Crystal record: In3Ga2Sb3Te3 (Pmm2)

This crystal was built from Al5Sb3Te3 (Pmm2) by replacing Al by Ga, then replacing 60% of the Ga by In in an ordered pattern.

Method
Our DFT code relaxed the cell in r2SCAN, with our DFT code's soft PAW datasets, plane waves to 500 eV, Gaussian smearing of 0.02 eV. That geometry also served for the hybrid HSE06 (VASP). A copy was also relaxed with PBEsol (our DFT code).

Computing times, on virtual CPUs of a shared AMD EPYC server
Method | k-points | One run
r2SCAN (our DFT code) | 6×2×5 | 1.9 min on 1 CPU
PBEsol (our DFT code) | 6×2×5 | 80 s on 1 CPU
LAK (VASP) | 6×2×5 | not given
HSE06 (VASP) | 4×1×3 | not given
HISS (our DFT code) | 5×2×4 | 88 s on 4 CPUs
One run is the wall time to compute the 11-atom cell from scratch, at fixed geometry with those k-points, plus any analysis of its bands, orbitals and charges, which differs between methods. Semilocal runs correct the energies, forces and stresses of HISS (our DFT code) for a coarse k-mesh, and a single run's time leaves them out.

Spin-orbit coupling is left out of the properties listed below, though the crystal holds Sb and Te.

Structure
The crystal is orthorhombic (Pmm2). Its primitive cell in extended XYZ format, in Å:
11
Lattice="4.4312 0 0 0 13.4879 0 0 0 6.3173" pbc="T T T"
In 0 0 6.314
In 0 4.557 0.065
In 0 8.931 0.065
Ga 2.216 2.222 3.183
Ga 2.216 11.266 3.183
Sb 2.216 0 1.712
Sb 0 2.291 4.681
Sb 0 11.197 4.681
Te 0 6.744 4.744
Te 2.216 4.542 1.878
Te 2.216 8.945 1.878

Stability
At 0 K, r2SCAN finds no imaginary vibration at the zone centre. Its r2SCAN energy of mixing from Ga5Sb3Te3 and In5Sb3Te3 in the Pmm2 structure is +4 meV/atom.

Properties
Property | Method and value
Band gap (eV) | r2SCAN gives 0.30, HSE06 gives 0.68, PBEsol gives 0.00
Formation energy (eV/atom) | r2SCAN gives −0.314, PBEsol gives −0.153
Volume per atom (Å³) | r2SCAN gives 34.33, PBEsol gives 33.31
Bulk modulus (GPa) | PBEsol gives 28
Harmonic-mean electron mass (m_e) | r2SCAN gives 0.066
Harmonic-mean hole mass (m_e) | r2SCAN gives 0.33

In r2SCAN the valence edge is mainly Te p; the conduction edge is mainly In s, Te p and Ga s. The hybrid HISS in our DFT code disagrees on the band gap, giving 1.07 eV.